Relaxed structures: Ti3Pt3Ge2Si

Biaxial strain was applied to Ti3Pt3Ge2Si in the (001) plane. Positive strain is tensile. The atoms and the rest of the lattice relaxed, so that the only stress is the imposed one.

Ti3Pt3Ge2Si (Imm2), -1.6% biaxial strain in the (001) plane, relaxed in r2SCAN (VASP):
{"group": "Imm2", "cell": {"a": 4.119, "b": 12.366, "c": 6.042}, "sites": [["Ge", "4d", 0, 0.1662, 0.4997], ["Pt", "2a", 0, 0, 0.2408], ["Pt", "4d", 0, 0.3368, 0.2548], ["Si", "2b", 0, 0.5, 0.5], ["Ti", "2b", 0, 0.5, 0.9977], ["Ti", "4d", 0, 0.167, 0.0012]]}

Ti3Pt3Ge2Si (Imm2), -1.6% biaxial strain in the (001) plane, relaxed in PBEsol (VASP):
{"group": "Imm2", "cell": {"a": 4.097, "b": 12.3, "c": 6.014}, "sites": [["Ge", "4d", 0, 0.1662, 0.5003], ["Pt", "2a", 0, 0, 0.7592], ["Pt", "4d", 0, 0.3368, 0.7452], ["Si", "2b", 0, 0.5, 0.4998], ["Ti", "2b", 0, 0.5, 0.0024], ["Ti", "4d", 0, 0.1671, 0.9988]]}

Ti3Pt3Ge2Si (Imm2), -0.8% biaxial strain in the (001) plane, relaxed in r2SCAN (VASP):
{"group": "Imm2", "cell": {"a": 4.153, "b": 12.466, "c": 5.982}, "sites": [["Ge", "4d", 0, 0.1663, 0.5003], ["Pt", "2a", 0, 0, 0.7592], ["Pt", "4d", 0, 0.3368, 0.7452], ["Si", "2b", 0, 0.5, 0.5], ["Ti", "2b", 0, 0.5, 0.0023], ["Ti", "4d", 0, 0.1669, 0.9989]]}

Ti3Pt3Ge2Si (Imm2), -0.8% biaxial strain in the (001) plane, relaxed in PBEsol (VASP):
{"group": "Imm2", "cell": {"a": 4.131, "b": 12.4, "c": 5.953}, "sites": [["Ge", "4d", 0, 0.1663, 0.4997], ["Pt", "2a", 0, 0, 0.2408], ["Pt", "4d", 0, 0.3368, 0.2548], ["Si", "2b", 0, 0.5, 0.5002], ["Ti", "2b", 0, 0.5, 0.9976], ["Ti", "4d", 0, 0.167, 0.0012]]}

Ti3Pt3Ge2Si (Imm2), +0.8% biaxial strain in the (001) plane, relaxed in r2SCAN (VASP):
{"group": "Imm2", "cell": {"a": 4.22, "b": 12.667, "c": 5.869}, "sites": [["Ge", "4d", 0, 0.1665, 0.4998], ["Pt", "2a", 0, 0, 0.2408], ["Pt", "4d", 0, 0.3369, 0.2548], ["Si", "2b", 0, 0.5, 0.5], ["Ti", "2b", 0, 0.5, 0.9977], ["Ti", "4d", 0, 0.1667, 0.0011]]}

Ti3Pt3Ge2Si (Imm2), +0.8% biaxial strain in the (001) plane, relaxed in PBEsol (VASP):
{"group": "Imm2", "cell": {"a": 4.197, "b": 12.6, "c": 5.837}, "sites": [["Ge", "4d", 0, 0.1665, 0.4997], ["Pt", "2a", 0, 0, 0.2408], ["Pt", "4d", 0, 0.3369, 0.2548], ["Si", "2b", 0, 0.5, 0.5002], ["Ti", "2b", 0, 0.5, 0.9976], ["Ti", "4d", 0, 0.1668, 0.0012]]}

Ti3Pt3Ge2Si (Imm2), +1.6% biaxial strain in the (001) plane, relaxed in r2SCAN (VASP):
{"group": "Imm2", "cell": {"a": 4.253, "b": 12.768, "c": 5.815}, "sites": [["Ge", "4d", 0, 0.1666, 0.5003], ["Pt", "2a", 0, 0, 0.7591], ["Pt", "4d", 0, 0.3369, 0.7452], ["Si", "2b", 0, 0.5, 0.5], ["Ti", "2b", 0, 0.5, 0.0023], ["Ti", "4d", 0, 0.1667, 0.9989]]}

Ti3Pt3Ge2Si (Imm2), +1.6% biaxial strain in the (001) plane, relaxed in PBEsol (VASP):
{"group": "Imm2", "cell": {"a": 4.231, "b": 12.7, "c": 5.782}, "sites": [["Ge", "4d", 0, 0.1666, 0.4997], ["Pt", "2a", 0, 0, 0.2408], ["Pt", "4d", 0, 0.3369, 0.2548], ["Si", "2b", 0, 0.5, 0.5001], ["Ti", "2b", 0, 0.5, 0.9976], ["Ti", "4d", 0, 0.1668, 0.0012]]}

Ti3Pt3Ge2Si (Imm2), +1.6% biaxial strain in the (001) plane, other dimensions held, relaxed in r2SCAN (VASP):
{"group": "Imm2", "cell": {"a": 4.253, "b": 12.768, "c": 5.924}, "sites": [["Ge", "4d", 0, 0.1666, 0.4998], ["Pt", "2a", 0, 0, 0.2407], ["Pt", "4d", 0, 0.337, 0.2549], ["Si", "2b", 0, 0.5, 0.4999], ["Ti", "2b", 0, 0.5, 0.9979], ["Ti", "4d", 0, 0.1665, 0.001]]}

Ti3Pt3Ge2Si (Imm2), +1.6% biaxial strain in the (001) plane, other dimensions held, relaxed in PBEsol (VASP):
{"group": "Imm2", "cell": {"a": 4.231, "b": 12.7, "c": 5.893}, "sites": [["Ge", "4d", 0, 0.1665, 0.4997], ["Pt", "2a", 0, 0, 0.2407], ["Pt", "4d", 0, 0.3369, 0.2549], ["Si", "2b", 0, 0.5, 0.5001], ["Ti", "2b", 0, 0.5, 0.9978], ["Ti", "4d", 0, 0.1667, 0.0011]]}
